Relaxed structures: In4Ga2As5Sb

One point defect at a time was put into In4Ga2As5Sb: Ga vacancy; As vacancy (site 2 of 3). The perfect cell has 24 atoms. Its lattice was held, and the atoms relaxed.

In4Ga2As5Sb (P2), relaxed in r2SCAN (VASP):
{"group": "P2", "cell": {"a": 6.027, "b": 6.027, "c": 9.581, "beta": 108.33}, "sites": [["As", "1a", 0, 0.0002, 0], ["As", "2e", 0.1762, 0.4999, 0.3518], ["As", "2e", 0.322, 0.9999, 0.6445], ["Ga", "1b", 0, 0.7444, 0.5], ["Ga", "1d", 0.5, 0.2546, 0.5], ["In", "2e", 0.15, 0.2393, 0.8179], ["In", "2e", 0.3321, 0.7612, 0.1821], ["Sb", "1c", 0.5, 0.5002, 0]]}

In4Ga2As5Sb (P2), relaxed in optPBE-vdW (VASP):
{"group": "P2", "cell": {"a": 6.136, "b": 6.138, "c": 9.751, "beta": 108.34}, "sites": [["As", "1a", 0, 0.0001, 0], ["As", "2e", 0.1755, 0.5, 0.351], ["As", "2e", 0.3224, 0, 0.6448], ["Ga", "1b", 0, 0.7442, 0.5], ["Ga", "1d", 0.5, 0.2555, 0.5], ["In", "2e", 0.1507, 0.2391, 0.8183], ["In", "2e", 0.3324, 0.761, 0.1817], ["Sb", "1c", 0.5, 0.5001, 0]]}

A neutral Ga vacancy in In4Ga2As5Sb (P2), 24-atom cell, relaxed in r2SCAN (VASP):
23
Lattice="6.027 0 6.0273 -6.027 0 6.0273 3.0135 -9.0945 0" pbc="T T T"
Ga 1.519 -4.587 1.54
As 0.005 -3.195 3.014
Sb 3.013 0 3.029
As 3.073 -5.75 3.051
In 1.609 -7.372 4.541
Ga -1.507 -4.547 4.493
In 1.476 -1.698 4.637
As 3.021 -9.065 6.039
As -0.008 -5.882 6.03
As 6.032 -5.728 5.984
As 3.008 -3.367 5.984
As -3.005 -3.213 6.03
As 6.019 -0.03 6.039
In 4.519 -7.344 7.415
In 4.521 -1.75 7.415
In -1.607 -7.403 7.51
In -1.407 -1.691 7.51
Ga 1.494 -4.507 7.567
As 3.009 -5.9 9.042
Sb 3.013 0 9.015
As -0.06 -3.344 9.078
In 1.405 -1.723 10.568
In 1.538 -7.397 10.665

A neutral Ga vacancy in In4Ga2As5Sb (P2), 24-atom cell, relaxed in PBEsol (VASP) (doubtful: it relaxed to a cell whose proportions differ from the given one's by over 8%):
23
Lattice="6.0105 0 6.013 -6.0105 0 6.013 3.0053 -9.0628 0" pbc="T T T"
Ga 1.52 -4.602 1.536
As 0.011 -3.185 3.001
Sb 3.005 0 3.021
As 3.115 -5.672 3.098
In 1.62 -7.352 4.522
Ga -1.503 -4.531 4.478
In 1.489 -1.709 4.638
As 5.97 -5.638 5.915
As 3.046 -3.425 5.915
As 3.027 -9.042 6.033
As -0.003 -5.863 6.015
As -3.002 -3.199 6.015
As 5.988 -0.02 6.033
In 4.523 -7.298 7.383
In 4.493 -1.765 7.383
In -1.615 -7.362 7.509
Ga 1.485 -4.46 7.549
In -1.39 -1.701 7.509
As 2.994 -5.877 9.014
Sb 3.005 0 8.981
As -0.11 -3.391 9.111
In 1.385 -1.71 10.535
In 1.516 -7.354 10.65

A neutral Ga vacancy in In4Ga2As5Sb (P2), 24-atom cell, relaxed in optPBE-vdW (VASP):
23
Lattice="6.1358 0 6.138 -6.1358 0 6.138 3.0679 -9.2562 0" pbc="T T T"
Ga 1.549 -4.706 1.568
As 3.166 -5.819 3.145
As 0.012 -3.252 3.064
Sb 3.068 0 3.084
In 1.645 -7.51 4.619
Ga -1.534 -4.628 4.57
In 1.514 -1.736 4.731
As -0.002 -5.987 6.141
As 6.105 -5.785 6.05
As 3.099 -3.471 6.05
As -3.066 -3.269 6.141
As 3.086 -9.23 6.158
As 6.118 -0.026 6.158
In 4.616 -7.461 7.546
In 4.588 -1.796 7.546
In -1.64 -7.526 7.659
Ga 1.519 -4.551 7.706
In -1.428 -1.73 7.659
As 3.056 -6.004 9.202
Sb 3.068 0 9.174
As -0.098 -3.438 9.283
In 1.423 -1.746 10.757
In 1.553 -7.52 10.869

A neutral As vacancy (site 2 of 3) in In4Ga2As5Sb (P2), 24-atom cell, relaxed in r2SCAN (VASP):
23
Lattice="6.027 0 6.0273 -6.027 0 6.0273 3.0135 -9.0945 0" pbc="T T T"
Ga 1.577 -4.464 1.545
As 3.088 -5.932 3.027
As -0.014 -3.164 3.009
In 1.505 -1.513 4.434
Ga -1.63 -4.489 4.456
In 1.546 -7.487 4.616
Ga 4.28 -4.732 4.82
As -0.056 -5.829 5.942
As -3.021 -9.025 6.026
As 2.978 -3.067 6.024
As 0.023 -0.041 6.041
As 6.064 -5.856 6.072
As -2.954 -3.112 6.081
Ga 1.326 -4.333 7.405
In -1.409 -7.52 7.467
In 4.39 -7.389 7.486
In 4.562 -1.523 7.526
In -0.811 -2.132 7.645
Sb -2.703 -0.193 8.84
As 2.833 -5.739 8.961
Sb 2.851 -0.014 9.143
In 1.516 -7.442 10.547
In 1.18 -1.849 10.555

A neutral As vacancy (site 2 of 3) in In4Ga2As5Sb (P2), 24-atom cell, relaxed in PBEsol (VASP) (doubtful: it relaxed to a cell whose proportions differ from the given one's by over 8%):
23
Lattice="6.0105 0 6.013 -6.0105 0 6.013 3.0053 -9.0628 0" pbc="T T T"
Ga 1.572 -4.447 1.539
As 3.07 -5.933 3.003
As -0.012 -3.15 3.01
In 1.496 -1.49 4.429
Ga -1.621 -4.463 4.458
In 1.54 -7.456 4.617
Ga 4.261 -4.717 4.788
As -0.058 -5.802 5.94
As 6.051 -5.827 6.045
As 2.952 -3.059 6.012
As -2.933 -3.076 6.081
As -0.003 -0.055 6.051
In -1.41 -7.512 7.432
In 4.363 -7.344 7.447
Ga 1.324 -4.323 7.426
In 4.547 -1.534 7.501
In -0.774 -2.147 7.683
Sb -2.694 -0.209 8.796
As 2.832 -5.721 8.955
Sb 5.858 -9.051 9.091
In 1.495 -7.426 10.507
In 1.22 -1.816 10.515
As 2.987 -9.013 12.002
